Orthorhombic Sr2Ni4MgZn5 from first principles

Sr2Ni4MgZn5 was built from SrNi2Zn3 (P6/mmm) by replacing 16.7% of the Zn by Mg in an ordered pattern.

Our DFT code relaxed the cell in r2SCAN, with our DFT code's soft PAW datasets, plane waves to 500 eV, Gaussian smearing of 0.1 eV. A copy was also relaxed with PBEsol (our DFT code), the machine-learned potential PET-OMat-S and BLYP (VASP).

Computing times, on virtual CPUs of a shared AMD EPYC server
Method | k-points | One run
r2SCAN (our DFT code) | 7×7×5 | 1.9 min on 1 CPU
r2SCAN (VASP) | 7×7×5 | not given
PBEsol (our DFT code) | 7×7×5 | 62 s on 1 CPU
BLYP (VASP) | 7×7×5 | not given
r2SCAN-L (VASP) | 7×7×5 | not given
PET-OMat-S | n/a | 1.2 s on 1 CPU
One run is the wall time to compute the 12-atom cell from scratch, at fixed geometry with those k-points, plus any analysis of its bands, orbitals and charges, which differs between methods.

The properties listed below are for a state with no moment on Ni. The density of states is a broadened average over interpolated bands, and can be 20% or more from the value at the Fermi level itself.

The crystal is orthorhombic, Cmmm (No. 65), with a = 5.443 Å, b = 9.609 Å, c = 7.784 Å. Its sites are Ni 8n (0, 0.320, 0.254); Mg 2b (0, 1/2, 0); Zn 2c (0, 1/2, 1/2), 4e (1/4, 1/4, 0), 4f (1/4, 1/4, 1/2); Sr 4k (0, 0, 0.257).

Property | r2SCAN | PBEsol | PET-OMat-S | BLYP
Formation energy (eV/atom) | −0.185 | −0.196 | −0.218 | −0.303
Volume per atom (Å³) | 16.96 | 16.60 | 17.44 | 18.52
Bulk modulus (GPa) | 81 | 83 | 71 | n/a
Density of states within 0.4 eV of E_F (states/eV per atom) | 0.48 | 0.51 | n/a | 0.54
Shear modulus (GPa) | 38 | 40 | 34 | n/a
Debye temperature from elasticity (K) | 318 | 325 | 304 | n/a

It has no band gap in r2SCAN.

At 0 K, PBEsol finds no imaginary vibration at the zone centre.